Relaxed structures: MoSi3C4

The Si and Mo atoms of MoSi3C4 were arranged in different patterns on the sites that they share. All patterns used one cell of 16 atoms with 8 of these sites, and the atoms and the lattice relaxed.

MoSi3C4 (Pmm2), Pmm2 order, relaxed in PBEsol (VASP):
{"group": "Pmm2", "cell": {"a": 3.05, "b": 6.343, "c": 4.532}, "sites": [["C", "1a", 0, 0, 0.0399], ["C", "1b", 0, 0.5, 0.9967], ["C", "2h", 0.5, 0.2711, 0.4922], ["Mo", "1c", 0.5, 0, 0.7218], ["Si", "1d", 0.5, 0.5, 0.7547], ["Si", "2g", 0, 0.2568, 0.2513]]}

MoSi3C4 (started in Fmm2), Amm2 order, relaxed in PBEsol (VASP) (doubtful: it relaxed to a cell whose proportions differ from the given one's by over 8%):
{"group": "I-42m", "cell": {"a": 4.471, "c": 8.904}, "sites": [["C", "8i", 0.2383, 0.2383, 0.3703], ["Mo", "2a", 0, 0, 0], ["Si", "2b", 0, 0, 0.5], ["Si", "4d", 0, 0.5, 0.25]]}

MoSi3C4 (Fmm2), Aem2 order, spin-polarized, relaxed in r2SCAN (VASP):
{"group": "Fmm2", "cell": {"a": 6.351, "b": 6.352, "c": 8.941}, "sites": [["C", "8c", 0, 0.2333, 0.7565], ["C", "8d", 0.2333, 0, 0.4935], ["Mo", "4a", 0, 0, 0.125], ["Si", "4a", 0, 0, 0.625], ["Si", "8b", 0.25, 0.25, 0.375]]}

MoSi3C4 (Fmm2), Aem2 order, spin-polarized, relaxed in PBEsol (VASP):
{"group": "Fmm2", "cell": {"a": 6.326, "b": 6.328, "c": 8.911}, "sites": [["C", "8c", 0, 0.2366, 0.0056], ["C", "8d", 0.2366, 0, 0.7443], ["Mo", "4a", 0, 0, 0.3751], ["Si", "4a", 0, 0, 0.875], ["Si", "8b", 0.25, 0.25, 0.125]]}
